Relaxed structures: HfPt2Se6

A uniaxial stress strained HfPt2Se6 along [1-100]. Positive strain is tensile. Indices refer to the conventional cell of the ordered crystal (P-3m1). The atoms and the rest of the lattice relaxed, so that the only stress is the imposed one.

HfPt2Se6 (P-3m1), -1% uniaxial strain along [1-100], relaxed in PBE+D3(BJ) (VASP):
{"group": "C2/m", "cell": {"a": 6.406, "b": 3.747, "c": 16.088, "beta": 90.39}, "sites": [["Hf", "2a", 0, 0, 0], ["Pt", "4i", 0.0003, 0, 0.3475], ["Se", "4i", 0.1663, 0.5, 0.7341], ["Se", "4i", 0.1669, 0.5, 0.428], ["Se", "4i", 0.1672, 0.5, 0.0987]]}

HfPt2Se6 (P-3m1), -0.5% uniaxial strain along [1-100], relaxed in PBE+D3(BJ) (VASP):
{"group": "C2/m", "cell": {"a": 6.438, "b": 3.741, "c": 16.059, "beta": 90.19}, "sites": [["Hf", "2a", 0, 0, 0], ["Pt", "4i", 0.0001, 0, 0.3477], ["Se", "4i", 0.1665, 0.5, 0.7339], ["Se", "4i", 0.1668, 0.5, 0.4281], ["Se", "4i", 0.1669, 0.5, 0.0987]]}

HfPt2Se6 (P-3m1), +0.5% uniaxial strain along [1-100], relaxed in PBE+D3(BJ) (VASP):
{"group": "C2/m", "cell": {"a": 6.503, "b": 3.73, "c": 16.006, "beta": 90.19}, "sites": [["Hf", "2a", 0, 0, 0], ["Pt", "4i", 0.0001, 0, 0.3479], ["Se", "4i", 0.1664, 0.5, 0.9013], ["Se", "4i", 0.1665, 0.5, 0.5719], ["Se", "4i", 0.1669, 0.5, 0.2666]]}

HfPt2Se6 (P-3m1), +1% uniaxial strain along [1-100], relaxed in PBE+D3(BJ) (VASP):
{"group": "C2/m", "cell": {"a": 6.535, "b": 3.725, "c": 15.979, "beta": 90.36}, "sites": [["Hf", "2a", 0, 0, 0], ["Pt", "4i", 0.0003, 0, 0.348], ["Se", "4i", 0.1663, 0.5, 0.9014], ["Se", "4i", 0.1664, 0.5, 0.5719], ["Se", "4i", 0.1671, 0.5, 0.2668]]}

HfPt2Se6 (P-3m1), +1% uniaxial strain along [1-100], other dimensions held, relaxed in PBE+D3(BJ) (VASP):
{"group": "C2/m", "cell": {"a": 6.535, "b": 3.736, "c": 16.031, "beta": 90.0}, "sites": [["Hf", "2a", 0, 0, 0], ["Pt", "4i", 0.0011, 0, 0.6518], ["Se", "4i", 0.1665, 0.5, 0.428], ["Se", "4i", 0.1674, 0.5, 0.0982], ["Se", "4i", 0.1687, 0.5, 0.7327]]}
